Relaxed structures: LaFeSi

A uniaxial stress strained LaFeSi along [110]. Positive strain is tensile. Indices refer to the conventional cell of the ordered crystal (P4/nmm). The atoms and the rest of the lattice relaxed, so that the only stress is the imposed one.

LaFeSi (P4/nmm), -1% uniaxial strain along [110], relaxed in PBEsol:
{"group": "Cmme", "cell": {"a": 5.665, "b": 5.725, "c": 7.058}, "sites": [["Fe", "4a", 0.25, 0, 0], ["La", "4g", 0, 0.25, 0.3128], ["Si", "4g", 0, 0.25, 0.8438]]}

LaFeSi (P4/nmm), -0.5% uniaxial strain along [110], relaxed in PBEsol:
{"group": "Cmme", "cell": {"a": 5.693, "b": 5.724, "c": 7.038}, "sites": [["Fe", "4a", 0.25, 0, 0], ["La", "4g", 0, 0.25, 0.3128], ["Si", "4g", 0, 0.25, 0.8435]]}

LaFeSi (P4/nmm), +0.5% uniaxial strain along [110], relaxed in PBEsol:
{"group": "Cmme", "cell": {"a": 5.72, "b": 5.75, "c": 7.006}, "sites": [["Fe", "4a", 0.25, 0, 0], ["La", "4g", 0, 0.25, 0.6875], ["Si", "4g", 0, 0.25, 0.157]]}

LaFeSi (P4/nmm), +1% uniaxial strain along [110], relaxed in PBEsol:
{"group": "Cmme", "cell": {"a": 5.718, "b": 5.779, "c": 6.99}, "sites": [["Fe", "4a", 0.25, 0, 0], ["La", "4g", 0, 0.25, 0.6875], ["Si", "4g", 0, 0.25, 0.1572]]}

LaFeSi (P4/nmm), +1% uniaxial strain along [110], other dimensions held, relaxed in PBEsol:
{"group": "Cmme", "cell": {"a": 5.722, "b": 5.779, "c": 7.023}, "sites": [["Fe", "4a", 0.25, 0, 0], ["La", "4g", 0, 0.25, 0.6886], ["Si", "4g", 0, 0.25, 0.1564]]}
